Relaxed structures from a DFT study of Y on Al's site in Al2O3 (R-3c); neutral

They can include metastable forms, forms that only their symmetry keeps from distorting, and reference structures, such as a clean host or a free molecule. Many lattices were held, and may come from another functional.

A supercell with the defect (31 Al, 48 O and 1 Y atoms), relaxed in r2SCAN:
80
Lattice="-4.7539 -8.2341 0 -9.5079 0 0 -4.7539 -2.7447 -8.6536" pbc="T T T"
Al -14.263 -8.234 -8.411
Al -9.51 -8.154 -8.442
Al -11.815 -4.156 -8.443
Al -7.2 -4.158 -8.442
O -13.416 -9.575 -7.551
O -8.43 -9.32 -7.6
O -11.147 -8.37 -7.56
O -15.848 -8.296 -7.551
O -13.525 -6.83 -7.551
O -8.76 -6.707 -7.584
O -10.939 -5.529 -7.585
O -6.193 -5.468 -7.56
O -13.363 -4.51 -7.599
O -8.827 -4.23 -7.584
O -11.185 -2.627 -7.56
O -6.732 -2.638 -7.6
Y -4.755 -2.747 -7.058
Al -11.876 -6.876 -6.726
Al -7.124 -6.847 -6.726
Al -9.526 -2.745 -6.726
Al -9.509 -5.489 -6.25
Al -16.594 -9.553 -6.219
Al -11.956 -9.594 -6.219
Al -14.239 -5.557 -6.219
O -14.977 -9.714 -5.38
O -12.625 -8.115 -5.38
O -7.854 -8.101 -5.385
O -15.186 -6.877 -5.38
O -10.425 -6.865 -5.408
O -12.597 -5.619 -5.384
O -7.858 -5.597 -5.408
O -10.243 -4.008 -5.409
O -8.076 -2.751 -5.384
O -10.316 -9.685 -5.348
O -5.473 -4.092 -5.349
O -12.738 -2.694 -5.348
Al -9.52 -8.235 -4.566
Al -11.881 -4.108 -4.566
Al -7.126 -4.127 -4.565
Al -14.263 -8.235 -4.543
Al -11.884 -6.854 -4.077
Al -7.139 -6.865 -4.077
Al -9.503 -2.749 -4.077
Al -4.755 -2.745 -4.136
O -11.148 -5.367 -3.25
O -8.585 -4.131 -3.25
O -3.822 -4.101 -3.254
O -6.395 -2.874 -3.254
O -4.047 -1.257 -3.255
O -10.989 -8.219 -3.21
O -6.208 -8.234 -3.222
O -13.535 -6.975 -3.222
O -8.794 -6.968 -3.249
O -6.404 -5.405 -3.21
O -11.132 -2.841 -3.209
O -8.783 -1.257 -3.223
Al -9.509 -5.489 -2.407
Al -4.731 -5.475 -2.419
Al -7.131 -1.4 -2.419
Al -2.402 -1.359 -2.419
Al -14.263 -8.234 -1.915
Al -9.529 -8.23 -1.943
Al -11.872 -4.102 -1.943
Al -7.125 -4.137 -1.943
O -7.89 -8.353 -1.129
O -10.24 -6.746 -1.087
O -12.796 -5.46 -1.129
O -8.056 -5.494 -1.087
O -10.231 -4.23 -1.087
O -5.477 -4.23 -1.09
O -7.84 -2.658 -1.13
O -3.109 -2.63 -1.09
O -5.678 -1.378 -1.09
O -12.645 -8.34 -1.005
O -5.474 -6.783 -1.005
O -10.406 -1.349 -1.003
Al -7.194 -6.871 -0.243
Al -11.863 -6.804 -0.243
Al -9.469 -2.794 -0.243
Al -4.755 -2.745 -0.243

A supercell with the defect (63 Al, 96 O and 1 Y atoms), relaxed in r2SCAN:
160
Lattice="9.5079 -5.4894 -4.3268 0 10.9788 -4.3268 9.5079 5.4894 4.3268" pbc="T T T"
Y 9.507 5.489 -7.057
Al 9.525 2.679 -6.223
Al 7.065 6.879 -6.223
Al 11.932 6.91 -6.223
O 8.781 -1.475 -5.412
O 8.576 1.351 -5.403
O 11.175 2.618 -5.396
O 6.186 5.48 -5.396
O 13.557 6.752 -5.403
O 15.901 8.342 -5.412
O 6.388 8.365 -5.403
O 11.16 8.37 -5.396
O 8.786 4.144 -5.349
O 11.032 5.537 -5.349
O 8.703 6.786 -5.349
Al 9.519 0.019 -4.561
Al 7.133 4.104 -4.557
Al 11.894 4.126 -4.558
Al 4.764 8.214 -4.561
Al 9.495 8.238 -4.558
Al 14.238 8.235 -4.561
Al 9.505 -2.658 -4.116
Al 7.126 1.368 -4.08
Al 11.892 1.379 -4.089
Al 4.756 5.479 -4.089
Al 9.507 5.489 -4.123
Al 14.267 5.487 -4.08
Al 2.453 9.565 -4.116
Al 7.129 9.613 -4.08
Al 11.875 9.609 -4.089
Al 16.564 9.561 -4.116
O 10.595 -3.829 -3.277
O 10.24 -1.211 -3.252
O 12.809 0.008 -3.251
O 3.109 5.37 -3.251
O 3.339 8.205 -3.252
O 0.894 9.207 -3.277
O 14.943 9.474 -3.252
O 12.603 11.09 -3.251
O 17.034 11.09 -3.277
O 7.863 -2.869 -3.238
O 5.48 -1.249 -3.246
O 8.049 -0.001 -3.243
O 5.477 1.261 -3.246
O 10.235 1.281 -3.249
O 7.848 2.839 -3.223
O 12.617 2.86 -3.245
O 5.676 4.111 -3.245
O 10.436 4.126 -3.24
O 15.184 4.113 -3.246
O 7.863 5.366 -3.24
O 12.632 5.377 -3.223
O 17.357 5.37 -3.246
O 5.499 6.963 -3.249
O 10.223 6.975 -3.24
O 14.991 6.971 -3.243
O 12.788 8.223 -3.249
O 17.568 8.244 -3.238
O 8.042 8.252 -3.223
O 5.482 9.498 -3.243
O 10.229 9.497 -3.245
O 3.091 11.093 -3.238
O 7.861 11.094 -3.246
O 5.685 12.347 -3.246
Al 7.132 -1.369 -2.4
Al 11.891 -1.362 -2.41
Al 4.755 2.747 -2.408
Al 14.258 2.745 -2.408
Al 9.508 2.758 -2.407
Al 2.382 6.851 -2.41
Al 7.141 6.854 -2.407
Al 11.872 6.856 -2.407
Al 16.635 6.861 -2.4
Al 4.755 10.976 -2.4
Al 9.509 10.976 -2.408
Al 14.249 10.979 -2.41
Al 4.757 0.001 -1.928
Al 9.507 0.012 -1.922
Al 14.245 0.005 -1.942
Al 2.389 4.128 -1.942
Al 7.135 4.116 -1.924
Al 11.883 4.122 -1.924
Al 16.635 4.12 -1.928
Al 4.764 8.228 -1.922
Al 9.504 8.23 -1.924
Al 14.251 8.228 -1.922
Al 7.13 12.347 -1.928
Al 11.888 12.334 -1.942
O 3.84 -1.378 -1.085
O 8.584 -1.364 -1.081
O 13.338 -1.363 -1.079
O 6.402 -0.107 -1.082
O 11.155 -0.101 -1.088
O 15.882 -0.116 -1.126
O 4.039 1.487 -1.086
O 8.78 1.488 -1.077
O 13.524 1.491 -1.096
O 6.219 2.744 -1.077
O 1.466 2.771 -1.126
O 10.96 2.752 -1.081
O 15.708 2.755 -1.086
O 4.036 4.01 -1.096
O 8.779 4.008 -1.073
O 13.529 4.014 -1.077
O 1.658 5.598 -1.079
O 6.411 5.6 -1.081
O 11.154 5.599 -1.073
O 15.906 5.598 -1.082
O 3.843 6.858 -1.088
O 8.588 6.861 -1.073
O 13.336 6.86 -1.077
O 6.406 8.12 -1.077
O 11.151 8.116 -1.081
O 15.904 8.117 -1.081
O 4.033 9.715 -1.081
O 8.774 9.71 -1.077
O 13.524 9.711 -1.088
O 6.214 10.977 -1.082
O 10.962 10.967 -1.096
O 8.775 12.227 -1.086
O 13.526 12.232 -1.079
O 11.174 13.812 -1.126
O 1.622 -0.103 -1.013
O 18.293 1.456 -1.013
O 8.607 15.115 -1.013
Al 11.879 1.376 -0.251
Al 4.759 5.492 -0.251
Al 11.883 9.6 -0.251
Al 2.414 1.434 -0.245
Al 7.136 1.369 -0.241
Al 16.566 1.374 -0.245
Al 9.507 5.489 -0.241
Al 14.261 5.496 -0.241
Al 7.125 9.603 -0.241
Al 9.542 13.66 -0.245
Al 9.507 2.745 0.24
Al 4.793 2.759 0.235
Al 14.229 2.772 0.235
Al 7.13 6.862 0.24
Al 11.885 6.861 0.24
Al 9.5 10.937 0.235
O 10.421 1.367 1.072
O 15.098 1.433 1.098
O 7.864 2.645 1.098
O 12.594 2.638 1.063
O 3.199 2.676 1.098
O 5.495 4.241 1.063
O 10.229 4.231 1.095
O 8.057 5.494 1.095
O 12.792 5.488 1.098
O 10.236 6.743 1.095
O 5.48 6.759 1.072
O 7.866 8.335 1.098
O 12.62 8.342 1.072
O 10.433 9.588 1.063
O 10.225 12.359 1.098
Al 7.121 4.131 1.915
Al 11.877 4.102 1.915
Al 9.524 8.235 1.915
Al 9.507 5.489 2.4

A supercell with the defect (31 Al, 48 O and 1 Y atoms), relaxed in HSE06:
80
Lattice="-4.7509 -8.2288 0 -9.5018 0 0 -4.7509 -2.7429 -8.6486" pbc="T T T"
Al -14.254 -8.229 -8.407
Al -9.504 -8.15 -8.441
Al -11.809 -4.153 -8.441
Al -7.195 -4.155 -8.441
O -13.406 -9.57 -7.55
O -8.428 -9.322 -7.602
O -11.14 -8.364 -7.559
O -15.84 -8.292 -7.55
O -13.517 -6.823 -7.55
O -8.755 -6.703 -7.584
O -10.932 -5.525 -7.584
O -6.19 -5.464 -7.559
O -13.36 -4.5 -7.601
O -8.821 -4.228 -7.583
O -11.178 -2.626 -7.559
O -6.72 -2.635 -7.602
Y -4.752 -2.745 -7.036
Al -11.869 -6.871 -6.728
Al -7.12 -6.842 -6.728
Al -9.519 -2.744 -6.728
Al -11.95 -9.586 -6.219
Al -16.582 -9.546 -6.219
Al -14.231 -5.556 -6.219
Al -9.503 -5.486 -6.249
O -14.967 -9.708 -5.381
O -12.618 -8.109 -5.381
O -7.851 -8.096 -5.386
O -15.177 -6.873 -5.38
O -10.42 -6.861 -5.409
O -12.589 -5.615 -5.385
O -7.854 -5.594 -5.409
O -10.236 -4.006 -5.41
O -8.07 -2.75 -5.385
O -10.31 -9.679 -5.347
O -5.469 -4.09 -5.348
O -12.73 -2.692 -5.347
Al -9.515 -8.229 -4.567
Al -11.873 -4.105 -4.567
Al -7.122 -4.125 -4.566
Al -14.254 -8.229 -4.544
Al -7.135 -6.86 -4.077
Al -11.877 -6.849 -4.077
Al -9.497 -2.748 -4.077
Al -4.752 -2.743 -4.129
O -8.789 -6.964 -3.251
O -11.141 -5.363 -3.252
O -8.58 -4.128 -3.252
O -3.82 -4.099 -3.255
O -6.392 -2.872 -3.254
O -4.044 -1.256 -3.255
O -10.982 -8.214 -3.211
O -6.205 -8.229 -3.225
O -13.527 -6.97 -3.225
O -6.401 -5.401 -3.212
O -11.126 -2.839 -3.211
O -8.777 -1.256 -3.226
Al -9.503 -5.486 -2.409
Al -4.729 -5.473 -2.422
Al -7.128 -1.397 -2.422
Al -2.399 -1.358 -2.422
Al -14.254 -8.229 -1.917
Al -9.523 -8.224 -1.944
Al -11.865 -4.099 -1.944
Al -7.122 -4.134 -1.944
O -7.886 -8.348 -1.132
O -10.234 -6.742 -1.089
O -12.788 -5.457 -1.132
O -8.051 -5.491 -1.089
O -10.224 -4.228 -1.089
O -5.473 -4.227 -1.093
O -7.835 -2.657 -1.133
O -3.108 -2.628 -1.093
O -5.675 -1.377 -1.093
O -12.635 -8.336 -1.012
O -5.471 -6.776 -1.012
O -10.402 -1.349 -1.011
Al -7.187 -6.867 -0.249
Al -11.857 -6.801 -0.248
Al -9.464 -2.79 -0.248
Al -4.752 -2.743 -0.247

A supercell with the defect (31 Al, 48 O and 1 Y atoms), relaxed in PBEsol:
80
Lattice="-4.7727 -8.2666 0 -9.5455 0 0 -4.7727 -2.7555 -8.6721" pbc="T T T"
Al -9.549 -8.188 -8.46
Al -11.863 -4.17 -8.461
Al -7.227 -4.174 -8.46
Al -14.32 -8.267 -8.43
O -13.464 -9.613 -7.571
O -8.467 -9.363 -7.614
O -11.193 -8.403 -7.581
O -15.914 -8.333 -7.571
O -13.582 -6.852 -7.571
O -8.796 -6.732 -7.604
O -10.981 -5.55 -7.605
O -6.216 -5.49 -7.581
O -13.419 -4.522 -7.613
O -8.862 -4.248 -7.603
O -11.23 -2.635 -7.581
O -6.752 -2.648 -7.614
Y -4.774 -2.758 -7.069
Al -11.925 -6.902 -6.748
Al -7.153 -6.876 -6.748
Al -9.562 -2.756 -6.748
Al -9.547 -5.511 -6.264
Al -16.661 -9.593 -6.233
Al -12.001 -9.632 -6.233
Al -14.297 -5.577 -6.233
O -15.036 -9.755 -5.396
O -10.353 -9.728 -5.366
O -12.674 -8.145 -5.396
O -7.885 -8.132 -5.4
O -15.249 -6.904 -5.395
O -10.469 -6.892 -5.424
O -12.646 -5.643 -5.399
O -7.889 -5.621 -5.424
O -5.493 -4.104 -5.367
O -10.283 -4.022 -5.425
O -8.109 -2.762 -5.399
O -12.794 -2.705 -5.366
Al -14.319 -8.267 -4.56
Al -9.558 -8.268 -4.583
Al -11.929 -4.124 -4.583
Al -7.154 -4.143 -4.582
Al -11.931 -6.881 -4.086
Al -7.168 -6.891 -4.086
Al -9.541 -2.76 -4.086
Al -4.774 -2.755 -4.145
O -8.83 -6.997 -3.26
O -11.194 -5.386 -3.261
O -8.617 -4.147 -3.261
O -3.836 -4.118 -3.265
O -6.422 -2.886 -3.264
O -4.063 -1.261 -3.265
O -11.03 -8.252 -3.221
O -6.231 -8.266 -3.233
O -13.59 -7.004 -3.233
O -6.431 -5.424 -3.221
O -11.178 -2.854 -3.22
O -8.819 -1.26 -3.234
Al -9.547 -5.511 -2.419
Al -4.752 -5.498 -2.43
Al -7.16 -1.403 -2.43
Al -2.41 -1.365 -2.43
Al -14.319 -8.267 -1.92
Al -9.565 -8.262 -1.947
Al -7.155 -4.152 -1.948
Al -11.92 -4.119 -1.947
O -7.919 -8.388 -1.132
O -10.279 -6.772 -1.093
O -12.851 -5.483 -1.132
O -8.09 -5.515 -1.092
O -10.271 -4.249 -1.092
O -5.498 -4.248 -1.097
O -7.871 -2.665 -1.134
O -3.121 -2.639 -1.097
O -5.701 -1.383 -1.097
O -12.693 -8.375 -1.012
O -5.495 -6.808 -1.012
O -10.45 -1.355 -1.01
Al -4.774 -2.756 -0.251
Al -7.22 -6.898 -0.249
Al -11.911 -6.833 -0.249
Al -9.508 -2.804 -0.248
